Relaxed structures: MgP2Mo2O10

In MgP2Mo2O10, every Mo atom was replaced by Cr or W. Each began in the structure of MgP2Mo2O10, and the atoms and the lattice relaxed within its symmetry.

MgP2Cr2O10 (P1), spin-polarized, relaxed in PBE (VASP):
15
Lattice="5.2286 -0.0768 0.0443 -0.6546 5.2823 0.0557 -2.1204 -2.3619 6.1034" pbc="T T T"
O 2.098 2.509 0.321
O 2.51 0.071 0.812
O -0.055 3.603 1.419
P 2.245 1.445 1.458
O 0.97 1.344 2.382
O 3.408 1.765 2.406
Cr -0.289 2.781 2.936
O 1.915 -1.383 3.571
O -0.716 -1.008 3.686
Mg 0.846 0.278 4.32
P 3.155 -1.222 4.493
O -0.311 1.867 4.551
O 2.789 0.155 5.139
O 2.587 2.889 5.539
Cr -1.34 1.684 6.066

MgP2Cr2O10 (P1), held on the lattice of MgP2Mo2O10, spin-polarized, relaxed in PBE (VASP):
15
Lattice="5.344 -0.0163 0.0123 -0.604 5.495 0.0107 -2.2389 -2.5478 6.4815" pbc="T T T"
O 2.187 2.646 0.31
O 2.489 0.18 0.806
O 0.055 3.804 1.437
P 2.336 1.586 1.466
O 3.586 1.884 2.323
O 1.084 1.563 2.427
Cr -0.22 2.906 2.939
O 1.845 -1.493 3.894
O -0.832 -1.182 3.942
P 3.159 -1.321 4.746
Mg 0.734 0.103 4.827
O -0.408 1.796 4.869
O 2.81 0.044 5.437
O 2.671 2.968 5.739
Cr -1.368 1.75 6.375
